Relaxed structures: TaO2

Films of TaO2 with (001) faces were cut to different thicknesses. Each has the bulk's composition, and bare surfaces. The in-plane lattice was held at the bulk's, and all atoms relaxed.

TaO2 (P21/c), relaxed in r2SCAN+rVV10:
{"group": "P2_1/c", "cell": {"a": 5.675, "b": 4.836, "c": 5.672, "beta": 116.81}, "sites": [["O", "4e", 0.127, 0.7301, 0.4061], ["O", "4e", 0.4062, 0.1975, 0.6086], ["Ta", "4e", 0.2313, 0.0217, 0.2195]]}

The (001) surface of TaO2 (P21/c), 5.1 Å film, relaxed in r2SCAN:
12
Lattice="5.6845 0 0 0 4.8523 0 0 0 17.1889" pbc="T T F"
O 0.876 3.554 6.375
O 3.691 3.417 6.845
Ta 5.204 4.269 7.506
Ta 2.038 2.519 7.557
O 3.301 0.944 7.822
O 0.386 1.157 7.892
O 2.121 3.695 9.296
O 4.89 3.908 9.367
Ta 0.469 2.333 9.632
Ta 2.988 0.583 9.683
O 4.501 1.436 10.344
O 1.631 1.298 10.814

The (001) surface of TaO2 (P21/c), 5.1 Å film, relaxed in PBEsol:
12
Lattice="5.6633 0 0 0 4.8205 0 0 0 17.1889" pbc="T T F"
O 0.863 3.528 6.378
O 3.664 3.399 6.821
Ta 5.172 4.247 7.513
Ta 2.037 2.507 7.554
O 3.316 0.939 7.814
O 0.4 1.151 7.91
O 2.098 3.67 9.278
O 4.845 3.882 9.375
Ta 0.461 2.313 9.635
Ta 2.989 0.573 9.676
O 4.496 1.421 10.368
O 1.635 1.293 10.811

The (001) surface of TaO2 (P21/c), 5.1 Å film, relaxed in r2SCAN+rVV10:
12
Lattice="5.6729 0 0 0 4.8384 0 0 0 17.1889" pbc="T T F"
O 0.876 3.55 6.379
O 3.684 3.398 6.837
Ta 5.187 4.26 7.506
Ta 2.034 2.509 7.556
O 3.302 0.935 7.82
O 0.384 1.157 7.895
O 2.118 3.682 9.294
O 4.872 3.904 9.369
Ta 0.468 2.329 9.633
Ta 2.988 0.578 9.682
O 4.491 1.44 10.352
O 1.626 1.288 10.81

The (001) surface of TaO2 (P21/c), 7.6 Å film, relaxed in r2SCAN:
18
Lattice="5.6845 0 0 0 4.8523 0 0 0 19.7197" pbc="T T F"
O 1.034 3.653 6.338
O 3.827 3.435 6.894
Ta 2.163 2.542 7.544
Ta 5.372 4.37 7.457
O 0.454 1.287 7.892
O 3.138 0.963 8.128
O 2.371 3.407 9.282
O 4.937 4.115 9.403
Ta 0.486 2.629 9.692
Ta 3.274 0.203 10.028
O 4.507 1.689 10.316
O 1.389 0.981 10.438
O 0.622 3.389 11.591
O 3.307 3.713 11.828
Ta 1.597 0.116 12.175
Ta 4.073 1.944 12.262
O 5.617 1.009 12.826
O 2.726 1.227 13.382

The (001) surface of TaO2 (P21/c), 7.6 Å film, relaxed in PBEsol:
18
Lattice="5.6633 0 0 0 4.8205 0 0 0 19.7197" pbc="T T F"
O 1.024 3.638 6.347
O 3.812 3.403 6.886
Ta 2.157 2.522 7.543
Ta 5.343 4.349 7.47
O 0.458 1.289 7.91
O 3.146 0.939 8.111
O 2.375 3.376 9.278
O 4.927 4.101 9.416
Ta 0.49 2.611 9.697
Ta 3.256 0.201 10.022
O 4.482 1.691 10.304
O 1.371 0.966 10.441
O 0.6 3.35 11.609
O 3.288 3.699 11.81
Ta 1.589 0.112 12.176
Ta 4.067 1.939 12.249
O 5.598 0.993 12.834
O 2.722 1.228 13.373

The (001) surface of TaO2 (P21/c), 7.6 Å film, relaxed in r2SCAN+rVV10:
18
Lattice="5.6729 0 0 0 4.8384 0 0 0 19.7197" pbc="T T F"
O 1.041 3.653 6.347
O 3.829 3.415 6.897
Ta 2.165 2.533 7.547
Ta 5.362 4.363 7.465
O 0.454 1.292 7.902
O 3.138 0.947 8.12
O 2.378 3.385 9.29
O 4.934 4.113 9.411
Ta 0.487 2.623 9.691
Ta 3.265 0.203 10.028
O 4.492 1.694 10.309
O 1.375 0.966 10.43
O 0.614 3.367 11.6
O 3.298 3.712 11.818
Ta 1.588 0.114 12.173
Ta 4.063 1.944 12.255
O 5.597 0.996 12.823
O 2.712 1.234 13.373

The (001) surface of TaO2 (P21/c), 10.1 Å film, relaxed in r2SCAN:
24
Lattice="5.6845 0 0 0 4.8523 0 0 0 22.2505" pbc="T T F"
O 0.992 3.435 6.303
O 3.789 3.231 6.918
Ta 5.311 4.142 7.428
Ta 2.027 2.367 7.553
O 0.479 1.014 7.938
O 3.309 0.818 8.017
O 2.247 3.419 9.259
O 4.923 3.887 9.387
Ta 0.526 2.367 9.67
Ta 3.348 0.191 9.801
O 1.668 0.878 10.591
O 4.456 1.529 10.623
O 0.558 3.323 11.628
O 3.346 3.975 11.66
Ta 1.666 4.661 12.449
Ta 4.488 2.485 12.581
O 0.091 0.965 12.864
O 2.767 1.434 12.991
O 1.705 4.035 14.234
O 4.535 3.838 14.313
Ta 2.987 2.485 14.698
Ta 5.387 0.71 14.823
O 1.225 1.621 15.333
O 4.022 1.417 15.947

The (001) surface of TaO2 (P21/c), 10.1 Å film, relaxed in PBEsol:
24
Lattice="5.6633 0 0 0 4.8205 0 0 0 22.2505" pbc="T T F"
O 0.969 3.395 6.312
O 3.756 3.205 6.909
Ta 5.277 4.115 7.443
Ta 2.028 2.347 7.554
O 0.492 0.998 7.943
O 3.33 0.801 7.971
O 2.214 3.408 9.26
O 4.892 3.848 9.388
Ta 0.515 2.33 9.689
Ta 3.315 0.204 9.783
O 1.643 0.873 10.616
O 4.421 1.53 10.644
O 0.574 3.291 11.607
O 3.352 3.948 11.635
Ta 1.68 4.617 12.468
Ta 4.481 2.49 12.561
O 0.103 0.973 12.863
O 2.781 1.413 12.99
O 4.503 3.822 14.308
O 1.666 4.02 14.28
Ta 2.967 2.473 14.696
Ta 5.381 0.705 14.808
O 1.239 1.616 15.342
O 4.026 1.426 15.939

The (001) surface of TaO2 (P21/c), 10.1 Å film, relaxed in r2SCAN+rVV10:
24
Lattice="5.6729 0 0 0 4.8384 0 0 0 22.2505" pbc="T T F"
O 0.995 3.426 6.312
O 3.785 3.21 6.923
Ta 5.301 4.13 7.436
Ta 2.028 2.356 7.558
O 0.481 1.009 7.946
O 3.31 0.804 8.01
O 2.249 3.402 9.269
O 4.917 3.878 9.395
Ta 0.526 2.356 9.676
Ta 3.341 0.191 9.802
O 1.657 0.87 10.593
O 4.442 1.532 10.625
O 0.562 3.307 11.626
O 3.346 3.969 11.657
Ta 1.662 4.647 12.449
Ta 4.477 2.482 12.575
O 0.086 0.96 12.855
O 2.754 1.436 12.982
O 1.694 4.034 14.241
O 4.523 3.829 14.304
Ta 2.975 2.482 14.692
Ta 5.375 0.709 14.815
O 1.218 1.628 15.328
O 4.008 1.412 15.939
